ZnBNO (Pmc21)

This crystal was derived from MnBNO (Pmc21) by replacing Mn by Zn.

How was it computed?
VASP relaxed the cell in PBEsol, with PBE PAW potentials (B, N, O, Zn), a 520 eV cutoff, Gaussian smearing of 0.1 eV. That geometry also served for the hybrid HSE06 (VASP) and r2SCAN (VASP). A copy was also relaxed with the machine-learned potential MACE-MPA-0.

Computing times, on virtual CPUs of a shared Intel Xeon server
Method | k-points | One run
PBEsol (VASP) | 15×7×10 | 2.9 min on 1 CPU
r2SCAN (VASP) | 15×7×10 | 4.7 min on 2 CPUs
HSE06 (VASP) | 8×4×5 | 13 min on 16 CPUs
RPA@PBEsol (VASP) | n/a | 42 min on 16 CPUs
MACE-MPA-0 | n/a | under 1 s on 1 CPU
One run is the wall time to compute the 8-atom cell from scratch, at fixed geometry with those k-points, plus any analysis of its bands, orbitals and charges, which differs between methods. The RPA's time for a cell covers about twenty starts of its program, on the primitive cell and several k-meshes, which count as one run.

Where are the atoms?
The crystal is orthorhombic, Pmc21 (No. 26), with a = 2.671 Å, b = 5.325 Å, c = 4.624 Å. Its sites are B 2b (1/2, 0.649, 0.014); N 2a (0, 0.215, 0.444); O 2b (1/2, 0.603, 0.354); Zn 2a (0, 0.149, 0.025). Zn has 2 N at 1.97 and 2 O at 2.04 Å; B has 2 N at 1.55 and 2 O at 1.53 to 1.59 Å.

What does the calculation predict?
Property | Method and value
Band gap (eV) | PBEsol gives 2.72, HSE06 gives 4.35, r2SCAN gives 3.26
Formation energy (eV/atom) | PBEsol gives −1.227
Volume per atom (Å³) | PBEsol gives 8.22, MACE-MPA-0 gives 8.62
Bulk modulus (GPa) | MACE-MPA-0 gives 185
Harmonic-mean electron mass (m_e) | PBEsol gives 0.369, r2SCAN gives 0.382
Harmonic-mean hole mass (m_e) | PBEsol gives 1.04, r2SCAN gives 1.06

In PBEsol the gap is indirect.

What is known of its stability?
At 0 K, MACE-MPA-0 finds no imaginary vibration at the zone centre. The RPA's numerical error is about 5 meV per atom in a crystal with a clear gap and 15 in one without (40 in a magnetic metal), or at times three times that, so it doesn't resolve smaller differences. In RPA@PBEsol (VASP), at the PBEsol geometry and so with some strain energy, this crystal's formation energy from the elements is −1.216 eV/atom.